Crystal record: InScAl3N5 (R3m)

This crystal was derived from InGaAl3P5 (R3m; itself made from AlP by substitution) by replacing P by N, then replacing Ga by Sc.

The geometry is from r2SCAN (our DFT code, 500 eV cutoff) under symmetry constraints. Single-point runs followed with the hybrid HSE06 (our DFT code). Values from PBEsol (our DFT code) follow a separate relaxation.

Computing times, on virtual CPUs of a shared AMD EPYC server
Method | k-points | One run
r2SCAN (our DFT code) | 9×9×9 | 1.7 min on 1 CPU
PBEsol (our DFT code) | 9×9×9 | 55 s on 1 CPU
r2SCAN (our DFT code, second run) | 9×9×9 | 52 s on 1 CPU
MN15-L (VASP) | 9×9×9 | not given
HSE06 (our DFT code) | 5×5×5 | 43 s on 2 CPUs
PBE0 (VASP) | 5×5×5 | not given
One run is the wall time to compute the 10-atom cell from scratch, at fixed geometry with those k-points, plus any analysis of its bands, orbitals and charges, which differs between methods.

data_InScAl3N5
_symmetry_space_group_name_H-M 'R3m'
_symmetry_Int_Tables_number 160
_cell_length_a 3.242
_cell_length_b 3.242
_cell_length_c 40.211
_cell_angle_alpha 90
_cell_angle_beta 90
_cell_angle_gamma 120
loop_
_atom_site_label
_atom_site_fract_x
_atom_site_fract_y
_atom_site_fract_z
Al1 0 0 0.4048
Al2 0 0 0.7998
Al3 0 0 0.195
N1 0 0 0.3585
N2 0 0 0.7528
N3 0 0 0.1479
N4 0 0 0.5432
N5 0 0 0.9491
Sc1 0 0 0.5962
In1 0 0 0.0027

At 0 K, r2SCAN finds no imaginary vibration at the zone centre.

Property | Method and value
Band gap (eV) | r2SCAN gives 1.97, HSE06 gives 2.66, PBEsol gives 1.55
Formation energy (eV/atom) | r2SCAN gives −1.238, PBEsol gives −1.106
Volume per atom (Å³) | r2SCAN gives 12.20, PBEsol gives 12.17
Mean static permittivity | r2SCAN gives 10.0, PBEsol gives 10.7
Bulk modulus (GPa) | PBEsol gives 170
Harmonic-mean electron mass (m_e) | r2SCAN gives 0.333, PBEsol gives 0.291

In r2SCAN the gap is direct; the valence edge is mainly N p. PBE0 typically makes a semiconductor's gap 0.5 eV too wide. The hybrid PBE0 in the program VASP disagrees on the band gap, giving 3.39 eV.